Crystal record: Ta2WMoN4 (P3m1)

Ta2WMoN4 was built from Nb2WMoN4 (P3m1; itself made from MoN by substitution) by replacing Nb by Ta.

The geometry is from PBEsol (GPAW, 850 eV cutoff) under symmetry constraints. Values from the machine-learned potential MACE-MPA-0 follow a separate relaxation.

Computing times, on virtual CPUs of a shared server
Method | k-points | One run
PBEsol (GPAW) | 15×15×3 | 2.6 min on 6 CPUs
r2SCAN+rVV10 (VASP) | 15×15×3 | not given
MACE-MPA-0 | n/a | under 1 s on 1 CPU
One run is the wall time to compute the 8-atom cell from scratch, at fixed geometry with those k-points, plus any analysis of its bands, orbitals and charges, which differs between methods.

The density of states is a broadened average over interpolated bands, and can be 20% or more from the value at the Fermi level itself.

The crystal is trigonal (P3m1). Its primitive cell in POSCAR format:
Ta2WMoN4
1.0
-2.8676 0 0
1.4338 -2.4834 0
0 0 11.5104
N Ta Mo W
4 2 1 1
Direct
0.3333 0.6667 0.6282
0.6667 0.3333 0.3767
0.6667 0.3333 0.1284
0.3333 0.6667 0.8673
0 0 0.2517
0 0 0.9981
0 0 0.7478
0 0 0.5018

Method | Formation energy (eV/atom) | Volume per atom (Å³) | Bulk modulus (GPa) | Density of states at E_F (states/eV per atom)
PBEsol | −0.839 | 10.25 | n/a | 0.32
MACE-MPA-0 | −0.679 | 10.45 | 434 | n/a

It has no band gap in PBEsol, and the states at the Fermi level are mainly Ta d, Mo d and W d.

At 0 K, MACE-MPA-0 finds no imaginary vibration in a supercell of 32 atoms.